Relaxed structures: SnSe

Films of SnSe with (001) faces were cut to different thicknesses. Each has the bulk's composition, and bare surfaces. The in-plane lattice was held at the bulk's, and all atoms relaxed.

The (001) surface of SnSe (Fm-3m), 8.9 Å film, relaxed in PBEsol:
6
Lattice="4.204 0 0 0 4.204 0 0 0 18.9454" pbc="T T F"
Se 0 0 6.581
Sn 2.102 2.102 6.612
Sn 0 0 9.473
Se 2.102 2.102 9.473
Sn 2.102 2.102 12.334
Se 0 0 12.364

The (001) surface of SnSe (Fm-3m), 11.9 Å film, relaxed in PBEsol:
8
Lattice="4.204 0 0 0 4.204 0 0 0 21.9181" pbc="T T F"
Se 0 0 6.551
Sn 2.102 2.102 6.602
Sn 0 0 9.313
Se 2.102 2.102 9.348
Se 0 0 12.57
Sn 2.102 2.102 12.605
Sn 0 0 15.316
Se 2.102 2.102 15.367

The (001) surface of SnSe (Fm-3m), 17.8 Å film, relaxed in PBEsol:
12
Lattice="4.204 0 0 0 4.204 0 0 0 27.8636" pbc="T T F"
Se 0 0 6.538
Sn 2.102 2.102 6.596
Sn 0 0 9.322
Se 2.102 2.102 9.358
Se 0 0 12.493
Sn 2.102 2.102 12.528
Sn 0 0 15.336
Se 2.102 2.102 15.371
Se 0 0 18.505
Sn 2.102 2.102 18.541
Sn 0 0 21.267
Se 2.102 2.102 21.326
